Relaxed structures: SnMoS2Se2

Biaxial strain was applied to SnMoS2Se2 in the (0001) plane. Positive strain is tensile. Indices refer to the conventional cell of the ordered crystal (P-6m2). The atoms and the rest of the lattice relaxed, so that the only stress is the imposed one.

SnMoS2Se2 (P-6m2), relaxed in rev-vdW-DF2 (VASP):
{"group": "P-6m2", "cell": {"a": 3.46, "c": 12.354}, "sites": [["Mo", "1a", 0, 0, 0], ["S", "2g", 0, 0, 0.3672], ["Se", "2h", "1/3", "2/3", 0.1315], ["Sn", "1d", "1/3", "2/3", 0.5]]}

SnMoS2Se2 (P-6m2), +1% biaxial strain in the (0001) plane, relaxed in rev-vdW-DF2 (VASP):
{"group": "P-6m2", "cell": {"a": 3.495, "c": 12.292}, "sites": [["Mo", "1a", 0, 0, 0], ["S", "2g", 0, 0, 0.3669], ["Se", "2h", "1/3", "2/3", 0.1313], ["Sn", "1d", "1/3", "2/3", 0.5]]}

SnMoS2Se2 (P-6m2), +2% biaxial strain in the (0001) plane, relaxed in rev-vdW-DF2 (VASP):
{"group": "P-6m2", "cell": {"a": 3.53, "c": 12.228}, "sites": [["Mo", "1a", 0, 0, 0], ["S", "2g", 0, 0, 0.3665], ["Se", "2h", "1/3", "2/3", 0.1311], ["Sn", "1d", "1/3", "2/3", 0.5]]}

SnMoS2Se2 (P-6m2), +3% biaxial strain in the (0001) plane, relaxed in rev-vdW-DF2 (VASP):
{"group": "P-6m2", "cell": {"a": 3.564, "c": 12.163}, "sites": [["Mo", "1a", 0, 0, 0], ["S", "2g", 0, 0, 0.3661], ["Se", "2h", "1/3", "2/3", 0.131], ["Sn", "1d", "1/3", "2/3", 0.5]]}

SnMoS2Se2 (P-6m2), +3% biaxial strain in the (0001) plane, other dimensions held, relaxed in rev-vdW-DF2 (VASP):
{"group": "P-6m2", "cell": {"a": 3.564, "c": 12.352}, "sites": [["Mo", "1a", 0, 0, 0], ["S", "2g", 0, 0, 0.3681], ["Se", "2h", "1/3", "2/3", 0.1292], ["Sn", "1d", "1/3", "2/3", 0.5]]}
